Relaxed structures: MnS

One point defect at a time was put into MnS: Mn interstitial; N interstitial. The perfect cell has 28 atoms. Its lattice was held, and the atoms relaxed.

A neutral Mn interstitial in MnS (R-3m), 28-atom cell, spin-polarized, relaxed in PBEsol (Quantum ESPRESSO):
{"group": "R3", "cell": {"a": 9.46, "c": 17.309}, "sites": [["Mn", "3a", 0, 0, 0.2579], ["Mn", "3a", 0, 0, 0.4016], ["Mn", "3a", 0, 0, 0.7788], ["Mn", "9b", 0.0373, 0.2348, 0.9578], ["Mn", "9b", 0.0625, 0.4717, 0.1298], ["Mn", "9b", 0.135, 0.7018, 0.7867], ["Mn", "9b", 0.1401, 0.7134, 0.2818], ["S", "3a", 0, 0, 0.04], ["S", "3a", 0, 0, 0.5323], ["S", "9b", 0.0442, 0.2362, 0.7025], ["S", "9b", 0.046, 0.2449, 0.2006], ["S", "9b", 0.1297, 0.7072, 0.0341], ["S", "9b", 0.141, 0.699, 0.54]]}

A neutral N interstitial in MnS (R-3m), 28-atom cell, spin-polarized, relaxed in PBEsol (Quantum ESPRESSO):
29
Lattice="-7.5448 0.0399 2.4883 -0.0399 2.4883 -7.5448 -2.4883 -7.5448 -0.0399" pbc="T T T"
S -7.378 -4.966 -5.134
Mn -7.696 -2.504 -5.149
S -7.555 -0.07 -5.117
Mn -4.947 -4.823 -5.038
Mn -5.065 0.138 -5.049
S -2.559 0.128 -4.98
Mn -2.644 -2.572 -4.936
S -5.175 -2.435 -4.948
N -3.087 -4.544 -4.505
S -9.713 -5.5 -3.018
Mn -7.392 -4.998 -2.576
Mn -2.626 -4.856 -2.558
S -7.69 -2.585 -2.559
Mn -7.729 -0.219 -2.453
S -5.005 -0.097 -2.545
Mn -2.571 0.044 -2.509
Mn -5.176 -2.557 -2.42
S -2.526 -2.41 -2.417
S -5.046 -5.035 -2.333
S -7.686 -5.012 -0.106
Mn -4.947 0.047 -0.096
S -7.506 0.09 -0.084
S -2.579 -4.961 0.041
S -5.038 -2.502 0.024
Mn -7.543 -2.4 -0.032
Mn -2.465 -2.487 0.054
S -2.408 0.012 0.066
Mn -5.255 -5.118 0.181
Mn -9.949 -7.275 2.228
